Relaxed structures: CuGa2Te4

One point defect at a time was put into CuGa2Te4: Ga-on-Cu antisite; Te vacancy. The perfect cell has 28 atoms. Its lattice was held, and the atoms relaxed.

A neutral Ga-on-Cu antisite in CuGa2Te4 (P-42m), 28-atom cell, relaxed in r2SCAN:
{"group": "I-42m", "cell": {"a": 11.51, "c": 12.486}, "sites": [["Cu", "2b", 0, 0, 0.5], ["Cu", "4c", 0, 0.5, 0], ["Ga", "2a", 0, 0, 0], ["Ga", "16j", 0.0034, 0.2512, 0.25], ["Te", "8i", 0.1296, 0.1296, 0.3822], ["Te", "8i", 0.1368, 0.1368, 0.8847], ["Te", "16j", 0.1292, 0.3679, 0.6169]]}

A neutral Ga-on-Cu antisite in CuGa2Te4 (P-42m), 28-atom cell, relaxed in PBEsol:
{"group": "I-42m", "cell": {"a": 11.392, "c": 12.231}, "sites": [["Cu", "2b", 0, 0, 0.5], ["Cu", "4c", 0, 0.5, 0], ["Ga", "2a", 0, 0, 0], ["Ga", "16j", 0.003, 0.2512, 0.2502], ["Te", "8i", 0.1316, 0.1316, 0.3863], ["Te", "8i", 0.1398, 0.1398, 0.8874], ["Te", "16j", 0.1313, 0.3662, 0.6131]]}

A neutral Te vacancy in CuGa2Te4 (P-42m), 28-atom cell, relaxed in r2SCAN:
27
Lattice="5.7551 5.7551 6.243 -5.7551 5.7551 -6.243 -5.7551 -5.7551 6.243" pbc="T T T"
Te -7.271 1.502 -1.505
Te -1.519 1.565 -1.541
Te -4.308 4.251 -1.384
Te -1.457 7.334 -1.388
Cu -5.77 0.043 -0.008
Te -4.237 1.512 1.421
Te -1.456 4.203 1.429
Ga -2.892 5.802 3.036
Ga -2.892 0.032 3.107
Ga -5.739 2.883 3.066
Ga 0.032 8.619 3.107
Ga -8.23 -0.325 3.523
Ga -0.325 3.28 3.523
Te -4.253 -1.516 4.738
Te -4.19 4.236 4.702
Te -1.504 1.447 4.859
Te 1.579 4.298 4.855
Cu -5.712 -0.015 6.235
Cu -0.064 -0.064 6.39
Te 1.523 1.523 7.604
Te -1.627 -1.627 7.695
Te -4.243 1.518 7.664
Te -1.552 4.299 7.672
Te 4.362 4.362 7.747
Ga -2.872 0.016 9.309
Ga 0.047 2.863 9.279
Cu -0.262 -0.262 12.074

A neutral Te vacancy in CuGa2Te4 (P-42m), 28-atom cell, relaxed in PBEsol:
27
Lattice="5.696 5.696 6.1156 -5.696 5.696 -6.1156 -5.696 -5.696 6.1156" pbc="T T T"
Te -1.52 1.577 -1.468
Te -7.212 1.499 -1.431
Te -4.23 4.167 -1.287
Te -1.472 7.312 -1.32
Te -4.175 1.507 1.335
Te -1.468 4.13 1.346
Ga -5.673 2.861 2.993
Ga -2.854 5.741 2.963
Ga -2.87 0.046 3.057
Ga 0.046 8.522 3.057
Ga -8.113 -0.33 3.469
Ga -0.33 3.279 3.469
Te -4.12 4.176 4.648
Te -4.197 -1.516 4.684
Te -1.529 1.466 4.829
Te 1.616 4.224 4.795
Cu -5.686 -0.01 6.089
Cu -0.01 5.706 6.089
Cu -0.056 -0.056 6.249
Te 1.533 1.533 7.393
Te -1.621 -1.621 7.479
Te -4.189 1.521 7.45
Te -1.566 4.228 7.461
Te 4.282 4.282 7.569
Ga -2.835 0.023 9.109
Ga 0.044 2.842 9.078
Cu -0.267 -0.267 11.823
